Relaxed structures: Cu

Films of Cu with (0001) faces were cut to different thicknesses. Each has the bulk's composition, and bare surfaces. The in-plane lattice was held at the bulk's, and all atoms relaxed.

The (0001) surface of Cu (P63/mmc), 10.4 Å film, relaxed in PBEsol (Quantum ESPRESSO):
5
Lattice="2.5183 0 0 -1.2591 2.1809 0 0 0 21.293" pbc="T T F"
Cu 0 1.454 6.548
Cu 0 0 8.594
Cu 1.259 0.727 10.647
Cu 0 0 12.699
Cu 0 1.454 14.745

The (0001) surface of Cu (P63/mmc), 14.5 Å film, relaxed in PBEsol (Quantum ESPRESSO):
7
Lattice="2.5183 0 0 -1.2591 2.1809 0 0 0 25.4395" pbc="T T F"
Cu 0 1.454 6.566
Cu 0 0 8.605
Cu 1.259 0.727 10.661
Cu 0 0 12.72
Cu 0 1.454 14.779
Cu 0 0 16.835
Cu 1.259 0.727 18.873

The (0001) surface of Cu (P63/mmc), 18.7 Å film, relaxed in PBEsol (Quantum ESPRESSO):
9
Lattice="2.5183 0 0 -1.2591 2.1809 0 0 0 29.586" pbc="T T F"
Cu 0 1.454 6.57
Cu 0 0 8.615
Cu 1.259 0.727 10.67
Cu 0 0 12.73
Cu 0 1.454 14.793
Cu 0 0 16.856
Cu 1.259 0.727 18.916
Cu 0 0 20.971
Cu 0 1.454 23.016
